Relaxed structures from a DFT study of N on Ge's site in GeSi (F-43m); ordered model, N relaxed off the site

They can include metastable forms, forms that only their symmetry keeps from distorting, and reference structures, such as a clean host or a free molecule. Many lattices were held, and may come from another functional.

A supercell with the defect (31 Ge, 1 N and 32 Si atoms, charge -1), relaxed in r2SCAN:
64
Lattice="0 11.1066 0 -11.1066 0 0 0 0 11.1066" pbc="T T T"
Ge -8.272 2.89 0.01
Ge -2.581 2.625 0.065
Si -1.237 9.731 1.047
Si -9.916 1.628 1.19
Si -4.14 1.364 1.386
Si -6.875 4.2 1.422
Si -1.406 4.22 1.436
Si -9.703 6.918 1.403
Si -4.181 6.985 1.372
Si -7.008 9.772 1.357
Ge -8.495 0.108 2.611
Ge -2.645 11.082 2.647
Ge -5.59 8.379 2.742
Ge -0.004 8.366 2.694
Ge -5.521 2.764 2.788
Ge -11.096 2.89 2.834
Ge -8.301 5.562 2.805
Ge -2.813 5.603 2.786
Si -7.008 1.387 4.098
Si -1.365 1.4 4.136
Si -4.127 9.725 4.101
Si -9.749 9.772 4.098
Si -9.684 4.2 4.231
Si -4.146 4.164 4.186
Si -6.932 6.981 4.174
Si -1.394 6.967 4.157
Ge -5.587 0.002 5.519
Ge -2.786 8.342 5.549
Ge -8.364 8.379 5.516
Ge -2.778 2.733 5.569
Ge -8.318 2.764 5.585
Ge -0.017 5.535 5.607
Ge -5.555 5.555 5.551
Ge -0.024 11.1 5.559
Si -4.164 6.927 6.941
Si -9.733 6.985 6.925
Si -4.141 1.318 6.965
Si -9.72 1.364 6.966
Si -1.366 4.038 7.035
Si -6.92 4.164 6.96
Si -7.005 9.725 6.979
Si -1.47 9.768 6.966
Ge -5.537 2.733 8.328
Ge -2.785 5.485 8.321
Ge -8.32 5.603 8.293
Ge -5.557 8.342 8.32
Ge -0.073 8.326 8.293
Ge -2.62 0.152 8.486
Ge -11.041 2.625 8.525
Ge -8.459 11.082 8.461
Si -4.14 9.768 9.636
Si -6.97 1.4 9.741
Si -4.071 4.038 9.74
Si -9.67 4.22 9.7
Si -1.419 6.902 9.687
Si -6.949 6.967 9.712
Si -10.059 9.731 9.869
Si -0.574 1.193 10.532
N -0.291 10.507 10.815
Ge -2.812 8.326 11.033
Ge -5.499 5.535 11.089
Ge -0.002 5.556 11.104
Ge -8.411 8.366 11.102
Ge -5.547 11.1 11.082

A supercell with the defect (107 Ge, 1 N and 108 Si atoms, charge -1), relaxed in r2SCAN:
216
Lattice="0 16.6599 0 -16.6599 0 0 0 0 16.6599" pbc="T T T"
Ge -11.127 0.009 0.01
Ge -2.635 2.629 0.014
Ge -8.328 2.774 0.005
Ge -16.65 5.532 0.01
Ge -5.501 5.505 0.001
Ge -11.09 5.57 0.019
Ge -13.885 8.331 0.005
Ge -8.317 8.342 0.002
Ge -2.77 8.323 0
Ge -11.155 11.158 0.001
Ge -8.336 13.889 0
Ge -14.03 14.024 0.014
Ge -13.884 2.775 0.112
Si -1.239 15.419 0.997
Si -15.348 1.311 1.328
Si -9.724 1.393 1.395
Si -4.156 1.385 1.383
Si -1.341 4.119 1.414
Si -12.47 4.189 1.412
Si -6.932 4.16 1.39
Si -15.266 6.935 1.395
Si -4.148 6.927 1.392
Si -9.7 6.959 1.396
Si -12.499 9.728 1.39
Si -6.929 9.73 1.388
Si -1.385 9.72 1.384
Si -15.274 12.503 1.384
Si -9.732 12.511 1.392
Si -4.153 12.506 1.374
Si -12.54 15.318 1.414
Si -6.939 15.275 1.384
Ge -2.635 0.018 2.628
Ge -16.641 14.024 2.628
Ge -8.328 0.004 2.775
Ge -13.876 0.11 2.782
Ge -16.549 2.783 2.782
Ge -11.088 2.796 2.797
Ge -5.541 2.775 2.774
Ge -2.753 5.531 2.767
Ge -13.863 5.571 2.797
Ge -8.311 5.564 2.78
Ge -16.655 8.332 2.775
Ge -11.095 8.349 2.78
Ge -5.536 8.335 2.771
Ge -13.884 11.118 2.775
Ge -8.325 11.124 2.771
Ge -2.763 11.127 2.764
Ge -11.128 13.906 2.767
Ge -5.532 13.896 2.764
Si -1.341 1.414 4.12
Si -1.365 12.587 4.075
Si -15.245 15.318 4.12
Si -4.072 15.294 4.074
Si -12.466 1.411 4.197
Si -6.931 1.39 4.161
Si -15.248 4.193 4.197
Si -9.695 4.176 4.178
Si -4.152 4.163 4.164
Si -1.377 6.934 4.163
Si -12.483 6.964 4.178
Si -6.924 6.951 4.169
Si -15.269 9.728 4.161
Si -9.708 9.735 4.169
Si -4.148 9.73 4.158
Si -12.496 12.507 4.164
Si -6.93 12.512 4.158
Si -9.725 15.282 4.163
Ge -16.648 0.011 5.53
Ge -5.5 0.001 5.503
Ge -2.753 2.767 5.531
Ge -2.765 8.331 5.544
Ge -5.547 11.113 5.543
Ge -16.658 11.16 5.503
Ge -13.892 13.906 5.531
Ge -8.328 13.894 5.544
Ge -2.758 13.902 5.524
Ge -11.085 0.018 5.573
Ge -13.862 2.798 5.575
Ge -8.31 2.78 5.565
Ge -16.641 5.574 5.573
Ge -11.096 5.563 5.564
Ge -5.537 5.556 5.555
Ge -13.88 8.349 5.565
Ge -8.322 8.338 5.555
Ge -11.104 11.122 5.555
Si -15.266 1.394 6.937
Si -4.147 1.391 6.928
Si -1.377 4.162 6.934
Si -4.151 6.944 6.945
Si -6.934 9.725 6.941
Si -1.377 9.738 6.915
Si -15.268 12.512 6.928
Si -9.715 12.509 6.945
Si -4.153 12.506 6.919
Si -12.497 15.282 6.935
Si -6.921 15.282 6.915
Si -1.375 15.284 6.926
Si -9.698 1.395 6.963
Si -12.482 4.177 6.968
Si -6.923 4.168 6.953
Si -9.709 6.95 6.951
Si -15.264 6.961 6.963
Si -12.491 9.736 6.953
Ge -13.884 0.004 8.331
Ge -8.314 0.001 8.342
Ge -2.769 0 8.322
Ge -16.655 2.775 8.331
Ge -5.535 2.771 8.335
Ge -2.765 5.545 8.33
Ge -8.322 5.554 8.338
Ge -16.658 8.345 8.342
Ge -11.105 8.337 8.338
Ge -5.549 8.328 8.328
Ge -13.889 11.124 8.335
Ge -8.331 11.11 8.328
Ge -2.774 11.105 8.311
Ge -11.115 13.894 8.33
Ge -5.554 13.885 8.311
Ge 0.001 13.89 8.322
Ge -11.094 2.78 8.351
Ge -13.879 5.565 8.351
Si -12.499 1.389 9.73
Si -6.929 1.388 9.732
Si -1.384 1.383 9.721
Si -15.27 4.16 9.73
Si -9.708 4.168 9.739
Si -4.147 4.158 9.731
Si -6.935 6.94 9.726
Si -1.378 6.916 9.737
Si -12.491 6.951 9.739
Si -15.271 9.73 9.732
Si -9.719 9.724 9.726
Si -4.16 9.713 9.713
Si -12.501 12.512 9.731
Si -6.946 12.5 9.713
Si -1.389 12.489 9.702
Si -15.276 15.275 9.721
Si -9.744 15.281 9.737
Si -4.17 15.27 9.702
Ge -13.885 2.774 11.119
Ge -8.324 2.77 11.126
Ge -2.763 2.764 11.127
Ge -5.548 5.544 11.112
Ge -11.105 5.554 11.124
Ge -13.889 8.335 11.126
Ge -8.332 8.328 11.111
Ge -2.775 8.312 11.104
Ge -11.116 11.112 11.112
Ge -5.56 11.099 11.098
Ge -0.008 11.114 11.113
Ge -13.896 13.896 11.127
Ge -8.347 13.884 11.104
Ge -2.794 13.865 11.077
Ge -5.545 16.652 11.113
Ge -0.008 16.652 11.116
Ge -11.153 -0.001 11.157
Ge 0 5.506 11.157
Si -15.276 1.383 12.507
Si -9.733 1.39 12.513
Si -4.154 1.374 12.508
Si -12.498 4.161 12.509
Si -6.929 4.158 12.514
Si -15.269 6.926 12.513
Si -9.716 6.943 12.511
Si -4.154 6.919 12.506
Si -12.501 9.73 12.514
Si -6.946 9.713 12.5
Si -1.39 9.702 12.489
Si -15.285 12.505 12.508
Si -9.74 12.505 12.505
Si -4.176 12.483 12.484
Si -1.418 15.241 12.47
Si -6.957 15.27 12.489
Si -1.368 4.076 12.586
Si -12.583 15.291 12.585
Ge -8.337 -0.001 13.889
Ge -11.13 2.765 13.908
Ge -5.532 2.764 13.897
Ge -13.894 5.529 13.908
Ge -8.329 5.544 13.896
Ge -2.76 5.525 13.9
Ge -11.115 8.33 13.896
Ge -5.555 8.312 13.885
Ge 0 8.322 13.889
Ge -13.895 11.127 13.897
Ge -8.347 11.104 13.884
Ge -2.793 11.078 13.865
Ge -11.134 13.899 13.9
Ge -5.581 13.866 13.865
Ge -0.037 13.881 13.883
Ge -2.778 16.621 13.883
Ge -14.028 0.01 14.021
Ge -16.649 2.631 14.021
Si -1.419 12.469 15.244
Si -4.191 15.241 15.244
Si -12.543 1.41 15.32
Si -6.94 1.383 15.276
Si -15.249 4.116 15.32
Si -4.073 4.074 15.294
Si -9.727 4.161 15.284
Si -12.498 6.932 15.284
Si -6.922 6.915 15.284
Si -1.377 6.926 15.284
Si -15.276 9.719 15.276
Si -9.744 9.737 15.284
Si -4.171 9.702 15.27
Si -6.957 12.488 15.27
Si -12.585 12.586 15.294
Si -9.733 15.282 15.284
Si -1.244 0.991 15.416
Si -15.667 15.414 15.416
N -0.474 16.185 16.18
Ge -5.545 11.114 16.65
Ge -2.777 13.882 16.625
Ge -0.008 11.115 16.651
Ge -5.544 16.652 16.651

A supercell with the defect (31 Ge, 1 N and 32 Si atoms, charge -1), relaxed in HSE06 with r2SCAN's correction to the forces for the k-mesh:
64
Lattice="0 11.0927 0 -11.0927 0 0 0 0 11.0927" pbc="T T T"
Ge -8.251 2.9 0.006
Ge -2.567 2.606 0.068
Si -1.238 9.728 1.04
Si -9.877 1.648 1.217
Si -7.003 9.76 1.349
Si -4.139 1.356 1.383
Si -6.86 4.203 1.421
Si -1.405 4.212 1.432
Si -9.695 6.91 1.399
Si -4.173 6.981 1.363
Ge -8.482 0.106 2.609
Ge -2.644 11.068 2.642
Ge -5.586 8.368 2.73
Ge -0.009 8.357 2.686
Ge -5.514 2.762 2.782
Ge -11.085 2.898 2.842
Ge -8.292 5.56 2.799
Ge -2.811 5.598 2.775
Si -7.007 1.385 4.089
Si -1.368 1.398 4.131
Si -4.128 9.71 4.091
Si -9.745 9.759 4.091
Si -9.673 4.204 4.234
Si -4.142 4.16 4.178
Si -6.927 6.974 4.167
Si -1.396 6.955 4.152
Ge -5.593 -0.001 5.497
Ge -5.552 5.548 5.539
Ge -2.788 8.329 5.536
Ge -8.359 8.37 5.505
Ge -2.782 2.728 5.561
Ge -8.31 2.762 5.578
Ge -0.023 5.528 5.609
Ge -0.031 11.084 5.55
Si -4.156 1.306 6.939
Si -4.164 6.915 6.931
Si -9.73 6.983 6.92
Si -9.715 1.359 6.956
Si -1.37 4.021 7.036
Si -6.916 4.161 6.952
Si -7.003 9.712 6.968
Si -1.489 9.762 6.954
Ge -5.531 2.728 8.309
Ge -2.783 5.477 8.309
Ge -8.314 5.6 8.281
Ge -5.554 8.331 8.305
Ge -0.086 8.329 8.28
Ge -8.45 11.072 8.447
Ge -2.629 0.182 8.459
Ge -11.03 2.606 8.525
Si -4.138 9.763 9.605
Si -6.964 1.4 9.727
Si -4.059 4.021 9.725
Si -9.662 4.213 9.687
Si -1.421 6.895 9.673
Si -6.943 6.956 9.699
Si -10.055 9.73 9.854
Si -0.513 1.216 10.585
N -0.283 10.52 10.811
Ge -2.81 8.328 11.006
Ge -5.484 5.529 11.069
Ge -0.003 5.551 11.087
Ge -8.407 8.359 11.082
Ge -5.541 11.085 11.06
